Relaxed structures: ZrTi5N6

A uniaxial stress strained ZrTi5N6 along [100]. Positive strain is tensile. Indices refer to the conventional cell of the ordered crystal (C2/m). On the cubic axes of the simpler crystal in which Ti and Zr aren't told apart, [100] is of the type <211>. The atoms and the rest of the lattice relaxed, so that the only stress is the imposed one.

ZrTi5N6 (C2/m), relaxed in PBEsol (VASP):
{"group": "C2/m", "cell": {"a": 5.236, "b": 9.068, "c": 5.233, "beta": 109.51}, "sites": [["N", "4i", 0.2425, 0.5, 0.7559], ["N", "8j", 0.2433, 0.3289, 0.2434], ["Ti", "2b", 0, 0.5, 0], ["Ti", "4g", 0, 0.1689, 0], ["Ti", "4h", 0, 0.3332, 0.5], ["Zr", "2c", 0, 0, 0.5]]}

ZrTi5N6 (C2/m), +0.5% uniaxial strain along [100], relaxed in PBEsol (VASP):
{"group": "C2/m", "cell": {"a": 5.263, "b": 9.059, "c": 5.227, "beta": 109.56}, "sites": [["N", "4i", 0.2425, 0.5, 0.7558], ["N", "8j", 0.2432, 0.3289, 0.2435], ["Ti", "2b", 0, 0.5, 0], ["Ti", "4g", 0, 0.1689, 0], ["Ti", "4h", 0, 0.3334, 0.5], ["Zr", "2c", 0, 0, 0.5]]}

ZrTi5N6 (C2/m), +1% uniaxial strain along [100], relaxed in PBEsol (VASP):
{"group": "C2/m", "cell": {"a": 5.289, "b": 9.05, "c": 5.221, "beta": 109.62}, "sites": [["N", "4i", 0.2425, 0.5, 0.7556], ["N", "8j", 0.2431, 0.3289, 0.2436], ["Ti", "2b", 0, 0.5, 0], ["Ti", "4g", 0, 0.169, 0], ["Ti", "4h", 0, 0.3335, 0.5], ["Zr", "2c", 0, 0, 0.5]]}

ZrTi5N6 (C2/m), +1.5% uniaxial strain along [100], relaxed in PBEsol (VASP):
{"group": "C2/m", "cell": {"a": 5.315, "b": 9.041, "c": 5.215, "beta": 109.68}, "sites": [["N", "4i", 0.2425, 0.5, 0.7555], ["N", "8j", 0.243, 0.3289, 0.2437], ["Ti", "2b", 0, 0.5, 0], ["Ti", "4g", 0, 0.169, 0], ["Ti", "4h", 0, 0.3337, 0.5], ["Zr", "2c", 0, 0, 0.5]]}

ZrTi5N6 (C2/m), +1.5% uniaxial strain along [100], other dimensions held, relaxed in PBEsol (VASP):
{"group": "C2/m", "cell": {"a": 5.315, "b": 9.068, "c": 5.242, "beta": 109.78}, "sites": [["N", "4i", 0.2427, 0.5, 0.7554], ["N", "8j", 0.2431, 0.329, 0.2436], ["Ti", "2b", 0, 0.5, 0], ["Ti", "4g", 0, 0.1691, 0], ["Ti", "4h", 0, 0.3336, 0.5], ["Zr", "2c", 0, 0, 0.5]]}
